Relaxed structures: Na2LaReN4

In Na2LaReN4, a fraction x of the Re atoms was replaced by Tc. Every composition used one cell of 16 atoms with 2 of these sites, and the atoms and the lattice relaxed.

Na2LaReN4 (C2), relaxed in PBEsol (VASP):
{"group": "C2", "cell": {"a": 7.605, "b": 9.648, "c": 5.378, "beta": 134.99}, "sites": [["La", "2a", 0, 0.5, 0], ["N", "4c", 0.1939, 0.6423, 0.8965], ["N", "4c", 0.2026, 0.8577, 0.5086], ["Na", "2a", 0, 0, 0], ["Na", "2b", 0, 0.25, 0.5], ["Re", "2b", 0, 0.75, 0.5]]}

Na2LaTcN4 (C2), relaxed in PBEsol (VASP) (doubtful):
{"group": "C2", "cell": {"a": 7.592, "b": 9.525, "c": 5.369, "beta": 134.99}, "sites": [["La", "2a", 0, 0.5, 0], ["N", "4c", 0.1918, 0.643, 0.8917], ["N", "4c", 0.2, 0.857, 0.5082], ["Na", "2a", 0, 0, 0], ["Na", "2b", 0, 0.25, 0.5], ["Tc", "2b", 0, 0.75, 0.5]]}
